Magnetic moments of Ba3CoPtO6 (C2/c)

The starting structure is that of Sr3ZnPtO6 (R-3c), with Zn replaced by Co, and Sr replaced by Ba.

VASP relaxed the atoms and the lattice in PBE+U, with PBE PAW potentials (O, Co, Ba_sv_GW, Pt), a 520 eV cutoff, Gaussian smearing of 0.05 eV, U = 3.32 eV on Co d and 3×3×3 k-points along the computed cell's own vectors. r2SCAN was run once at that geometry, with no U, from the same starting spins. The spins are collinear and spin–orbit coupling is left out, so no moment has an orbital part. An atom's moment is the part within a sphere round it, so the atoms' moments needn't add up to the cell's. In a test, such moments on V to Ni lay typically 0.2 to 0.4 μB from measured ordered moments. In a test, a search of spin orders like the one below ended with antiparallel spins for three in four known antiferromagnets, and with parallel ones for seven in eight ferromagnets.

Computing times, on virtual CPUs of a shared Intel Xeon server
Method | k-points | Work | Runs | Total CPU time
PBE+U (VASP) | 3×3×3 | 1 cell of 22 atoms, relaxed | 9 | 7.7 h
r2SCAN (VASP) | 3×3×3 | 1 cell of 22 atoms, fixed geometry | 1 | 79 min
A total includes any relaxation, mostly from another method's geometry, and further runs for band edges, spin states, other properties or references, whose cells and meshes can differ.

The PBE+U formation energy is against the pure elements, each relaxed by the same method but with no U on Co. It includes the fitted corrections of Wang et al. (2021) that the Materials Project uses: −0.687 eV for each O and −1.638 eV for each Co. In a test on known compounds, such values lay typically 0.05 eV per atom from measured enthalpies, and over 0.18 in one case of ten. It doesn't show whether the crystal is stable against other compounds.

The crystal is monoclinic, C2/c (No. 15), with a = 9.688 Å, b = 10.139 Å, c = 7.050 Å, β = 93.7°. These and the sites are of the conventional cell, and the computed one has 22 atoms.

Element | Site | Position | Spin moment in PBE+U (μB) | Spin moment in r2SCAN (μB)
O | 8f | 0.3749, 0.4028, 0.0992 | 0.04 | 0.06
O | 8f | 0.0633, 0.3405, 0.0362 | 0.03 | 0.04
O | 8f | 0.2854, 0.1841, 0.2756 | 0.04 | 0.05
Co | 4e | 0, 0.2454, 3/4 | 2.69 | 2.65
Ba | 4e | 0, 0.1120, 1/4 | 0.00 | 0.00
Ba | 8f | 0.3210, 0.0690, 0.6096 | 0.00 | 0.00
Pt | 4c | 1/4, 1/4, 0 | 0.00 | 0.00

Property | Method and value
Net spin moment of the 22-atom cell | PBE+U gives 6.00 μB, r2SCAN gives 6.00 μB
Formation energy | PBE+U gives −2.274 eV/atom
Volume | PBE+U gives 15.71 Å³ per atom

In PBE+U the state given has parallel spins, and a gap at the computed k-points. Its spins started with sizes of 4 μB on Co. The crystal was first relaxed from a start with parallel spins, and one other pattern of signs was then tried at that geometry. The first state was taken further. The other had antiparallel spins that cancel, and lay 14 meV per atom of Co above it. An order that wasn't tried may lie lower. While the symmetry was kept, the lowest of these states had partly filled d levels and no gap. So it was relaxed again with no symmetry, which lets the d orbitals fill otherwise. That lowered it by 74 meV per atom, and gave the structure and values here. The orders weren't compared again. Any distortions of under 0.02 Å were then averaged out. The crystal started in the space group R-3c and ended in C2/c. That change may belong to this one state at 0 K, and need not be seen in a sample.